Ca2PdIrIn (Pmmn)

This crystal was built from Ca2Ir2In (Immm) by making a 2 + 2 superlattice of Ir and Pd (001) planes (on the ordered crystal's own axes).

The geometry is from r2SCAN (VASP, 450 eV cutoff) under symmetry constraints. Values from PBEsol (VASP) and the machine-learned potential PET-OMAD-S follow a separate relaxation.

Computing times, on virtual CPUs of a shared Intel Xeon server
Method | k-points | One run
r2SCAN (VASP) | 7×5×2 | 4.5 min on 16 CPUs
PBEsol (VASP) | 7×5×2 | 3.1 min on 8 CPUs
PET-OMAD-S | n/a | under 1 s on 1 CPU
One run is the wall time to compute the 20-atom cell from scratch, at fixed geometry with those k-points, plus any analysis of its bands, orbitals and charges, which differs between methods.

The density of states is a broadened average over interpolated bands, and can be 20% or more from the value at the Fermi level itself.

The crystal is orthorhombic, Pmmn (No. 59, origin choice 1), with a = 4.353 Å, b = 5.877 Å, c = 17.668 Å. Its sites are Ca 2a (0, 0, 0.4726), 2a (0, 0, 0.9784), 2a (0, 0, 0.2689), 2a (0, 0, 0.7790); In 2b (0, 1/2, 0.3741), 2b (1/2, 0, 0.1236); Pd 4e (0, 0.265, 0.6255); Ir 4e (0, 0.288, 0.1246).

At 0 K, PET-OMAD-S finds no imaginary vibration in a supercell of 80 atoms.

Formation energy (eV/atom): r2SCAN gives −0.661, PBEsol gives −0.567, PET-OMAD-S gives −0.568
Volume per atom (Å³): r2SCAN gives 22.60, PBEsol gives 21.97, PET-OMAD-S gives 21.95
Bulk modulus (GPa): PET-OMAD-S gives 76
Density of states within 0.4 eV of E_F (states/eV per atom): r2SCAN gives 0.44, PBEsol gives 0.48

It has no band gap in r2SCAN.